Relaxed structures: HfNi2

In HfNi2, one Hf atom in 8 was replaced by Ti or Zr. All runs used one cell of 24 atoms, in which the atoms and the lattice relaxed.

Ti substituting for Hf in HfNi2 (Fd-3m), 1 in 8, relaxed in PBEsol:
{"group": "P-43m", "cell": {"a": 6.809}, "sites": [["Hf", "3c", 0, 0.5, 0.5], ["Hf", "4e", 0.2425, 0.2425, 0.2425], ["Ni", "4e", 0.3754, 0.3754, 0.6246], ["Ni", "12i", 0.125, 0.125, 0.6259], ["Ti", "1a", 0, 0, 0]]}

Ti substituting for Hf in HfNi2 (Fd-3m), 1 in 8, relaxed in r2SCAN:
{"group": "P-43m", "cell": {"a": 6.839}, "sites": [["Hf", "3c", 0, 0.5, 0.5], ["Hf", "4e", 0.2426, 0.2426, 0.2426], ["Ni", "4e", 0.3755, 0.3755, 0.6245], ["Ni", "12i", 0.125, 0.125, 0.6259], ["Ti", "1a", 0, 0, 0]]}

Zr substituting for Hf in HfNi2 (Fd-3m), 1 in 8, relaxed in PBEsol:
{"group": "P-43m", "cell": {"a": 6.839}, "sites": [["Hf", "3c", 0, 0.5, 0.5], ["Hf", "4e", 0.2503, 0.2503, 0.2503], ["Ni", "4e", 0.3751, 0.3751, 0.6249], ["Ni", "12i", 0.1254, 0.1254, 0.6242], ["Zr", "1a", 0, 0, 0]]}

Zr substituting for Hf in HfNi2 (Fd-3m), 1 in 8, relaxed in r2SCAN:
{"group": "P-43m", "cell": {"a": 6.871}, "sites": [["Hf", "3c", 0, 0.5, 0.5], ["Hf", "4e", 0.2505, 0.2505, 0.2505], ["Ni", "4e", 0.3751, 0.3751, 0.6249], ["Ni", "12i", 0.1254, 0.1254, 0.6241], ["Zr", "1a", 0, 0, 0]]}
